GdYPt2Bi2 (R3m)

The starting structure is that of YPtBi (F-43m), with 1/2 of the Y replaced by Gd in one ordered arrangement.

PBEsol: plane-wave DFT (VASP), gave the structure
PET-OMat-S: machine-learned potential, relaxed for itself

Computing times, on virtual CPUs of a shared Intel Xeon server
Method | k-points | One run
PBEsol (VASP) | 9×9×9 | 10 min on 16 CPUs
LAK (VASP) | 9×9×9 | 14 min on 8 CPUs
HSE06 (VASP) | 5×5×5 | 35 min on 16 CPUs
PET-OMat-S | n/a | under 1 s on 1 CPU
One run is the wall time to compute the 6-atom cell from scratch, at fixed geometry with those k-points, plus any analysis of its bands, orbitals and charges, which differs between methods.

PBEsol: Without U the 4f levels lie too near the Fermi level. The spins were started parallel, and another order may lie lower.

Trigonal, R3m (No. 160, hexagonal axes), with a = 4.715 Å, c = 23.091 Å
Y 3a (0, 0, 3/4)
Gd 3a (0, 0, 1/4)
Pt 3a (0, 0, 0.6254), 3a (0, 0, 0.1246)
Bi 3a (0, 0, 0.0002), 3a (0, 0, 0.4997)

At 0 K, PET-OMat-S finds no imaginary vibration in a supercell of 48 atoms.

Property | Method and value
Formation energy (eV/atom) | PBEsol gives −1.047, PET-OMat-S gives −0.997
Spin moment per atom (μB) | PBEsol gives 1.17
Volume per atom (Å³) | PBEsol gives 24.69, PET-OMat-S gives 25.80
Bulk modulus (GPa) | PET-OMat-S gives 84

It has no band gap in PBEsol.